Relaxed structures: NbSi2C3

Films of NbSi2C3 with (11-20) faces were cut to different thicknesses. Each has the bulk's composition, and bare surfaces. Indices refer to the conventional cell of the ordered crystal (P3m1). The in-plane lattice was held at the bulk's, and all atoms relaxed.

The (11-20) surface of NbSi2C3 (P3m1), 4.7 Å film, relaxed in PBEsol (Quantum ESPRESSO):
18
Lattice="8.0569 0 0 0 5.4549 0 0 0 16.1496" pbc="T T F"
C 5.19 4.451 6.429
C 2.664 0.945 6.512
Nb 6.055 2.642 6.504
C 8.02 2.644 6.631
Si 0.884 1.078 6.753
Si 3.445 4.795 6.795
C 5.139 1.646 8.075
Si 3.261 1.846 8.075
Si 0.711 3.627 8.075
C 2.632 3.637 8.075
Nb 6.074 5.275 8.075
C 0.163 5.41 8.075
Si 0.884 1.078 9.396
Si 3.445 4.795 9.355
C 8.02 2.644 9.518
C 2.664 0.945 9.638
Nb 6.055 2.642 9.646
C 5.19 4.451 9.72

The (11-20) surface of NbSi2C3 (P3m1), 6.3 Å film, relaxed in PBEsol (Quantum ESPRESSO):
24
Lattice="8.0569 0 0 0 5.4549 0 0 0 17.7244" pbc="T T F"
C 5.204 4.573 6.44
Nb 6.022 2.747 6.503
C 2.651 0.924 6.562
C 8.001 2.56 6.7
Si 0.887 1.033 6.813
Si 3.464 4.792 6.84
C 5.13 1.734 8.028
Si 3.267 1.864 8.035
Si 0.734 3.589 8.049
C 2.656 3.652 8.067
C 0.186 5.363 8.072
Nb 6.11 5.353 8.109
Nb 6.11 2.626 9.615
Si 0.734 0.861 9.675
C 2.656 0.924 9.657
C 0.186 2.636 9.652
C 5.13 4.461 9.697
Si 3.267 4.591 9.689
Si 3.464 2.065 10.885
Si 0.887 3.76 10.911
C 8.001 5.288 11.024
Nb 6.022 0.02 11.221
C 2.651 3.652 11.162
C 5.204 1.846 11.284

The (11-20) surface of NbSi2C3 (P3m1), 7.9 Å film, relaxed in PBEsol (Quantum ESPRESSO):
30
Lattice="8.0569 0 0 0 5.4549 0 0 0 19.2992" pbc="T T F"
C 5.166 4.543 6.397
Nb 6.025 2.727 6.489
C 2.633 0.936 6.574
C 7.992 2.599 6.708
Si 0.868 1.059 6.831
Si 3.442 4.804 6.843
C 5.163 1.729 8.039
Nb 6.08 5.351 8.014
Si 3.285 1.852 8.064
Si 0.738 3.61 8.08
C 2.655 3.64 8.076
C 0.179 5.388 8.119
Si 0.789 0.895 9.65
C 2.706 0.95 9.65
C 0.224 2.701 9.65
Nb 6.154 2.659 9.65
C 5.156 4.479 9.65
Si 3.272 4.572 9.65
Si 3.285 1.852 11.236
Si 0.738 3.61 11.219
C 2.655 3.64 11.223
C 0.179 5.388 11.181
C 5.163 1.729 11.26
Nb 6.08 5.351 11.285
Si 0.868 1.059 12.469
Si 3.442 4.804 12.457
C 7.992 2.599 12.592
C 2.633 0.936 12.725
Nb 6.025 2.727 12.81
C 5.166 4.543 12.902

The (11-20) surface of NbSi2C3 (P3m1), 9.4 Å film, relaxed in PBEsol (Quantum ESPRESSO):
36
Lattice="8.0569 0 0 0 5.4549 0 0 0 20.874" pbc="T T F"
C 5.147 4.514 6.36
Nb 6.016 2.708 6.451
C 2.605 0.931 6.59
C 7.978 2.629 6.761
Si 0.846 1.074 6.863
Si 3.439 4.809 6.858
C 5.129 1.711 7.989
Nb 6.06 5.341 7.99
Si 3.265 1.857 8.067
Si 0.746 3.635 8.119
C 2.662 3.649 8.103
C 0.159 5.403 8.142
Nb 6.144 2.66 9.535
Si 0.794 0.904 9.674
C 2.707 0.934 9.661
C 0.218 2.708 9.687
C 5.213 4.508 9.666
Si 3.312 4.573 9.673
Si 3.312 1.846 11.201
C 5.213 1.781 11.208
Si 0.794 3.632 11.2
C 2.707 3.662 11.213
C 0.218 5.435 11.187
Nb 6.144 5.388 11.339
C 0.159 2.676 12.732
Si 0.746 0.908 12.755
C 2.662 0.921 12.771
Si 3.265 4.584 12.807
Nb 6.06 2.614 12.884
C 5.129 4.439 12.885
Si 3.439 2.081 14.016
Si 0.846 3.802 14.011
C 7.978 5.356 14.113
C 2.605 3.658 14.284
Nb 6.016 5.436 14.423
C 5.147 1.787 14.514
